Crystal record: HfZr2NbN4 (I-4m2)

HfZr2NbN4 was derived from HfZr2TiN4 (I-4m2; itself made from HfN by substitution) by replacing Ti by Nb.

We optimised the atoms and lattice with plane-wave PBEsol, keeping the symmetry. For comparison we relaxed it with the machine-learned potential SevenNet-l3i5 and r2SCAN.

Computing times, on virtual CPUs of a shared Intel Xeon (Granite Rapids) server
Method | k-points | One run
PBEsol | 11×11×11 | 1.9 min on 1 CPU
r2SCAN | 11×11×11 | 2.2 min on 1 CPU
SevenNet-l3i5 | n/a | under 1 s on 1 CPU
One run is the wall time to compute the 8-atom cell from scratch, at fixed geometry with those k-points, plus any analysis of its bands, orbitals and charges, which differs between methods.

The resistivity is only the part that phonons cause in a perfect, ordered crystal, by the Boltzmann equation with harmonic phonons and no thermal expansion. In tests, half of 39 compounds measured 1.2 to 2 times PBEsol's, in part from their defects. A third measured more, carbides often several times as much, and a few somewhat less. Spin-orbit coupling is left out, and can matter with Hf: in tests with Ta, W, Re, Ir and Pt, leaving it out put the resistivity 4 to 36% low. With a mean free path under about 3 nm a real metal's resistivity begins to saturate. That is left out, and may be why PBEsol puts titanium's and vanadium's about 25% high. The mean over directions is the inverse of the mean conductivity, and is near a polycrystal's value.

The crystal is tetragonal, I-4m2 (No. 119), with a = 4.496 Å, c = 8.992 Å. Its sites are N 4e (0, 0, 0.250), 4f (0, 1/2, 0.003); Nb 2a (0, 0, 0); Zr 2b (0, 0, 1/2), 2d (1/2, 0, 1/4); Hf 2c (0, 1/2, 1/4).

At 0 K, PBEsol finds no imaginary vibration in a supercell of 216 atoms.

Method | Formation energy (eV/atom) | Volume per atom (Å³) | Resistivity from phonons at 300 K (mean over directions), in μΩ cm | Bulk modulus (GPa)
PBEsol | −1.727 | 11.36 | 25.7 | 288
SevenNet-l3i5 | −1.548 | 11.79 | n/a | 265
r2SCAN | −1.721 | 11.60 | n/a | 280

It has no band gap in PBEsol, and the states at the Fermi level are mainly Zr d and Nb d.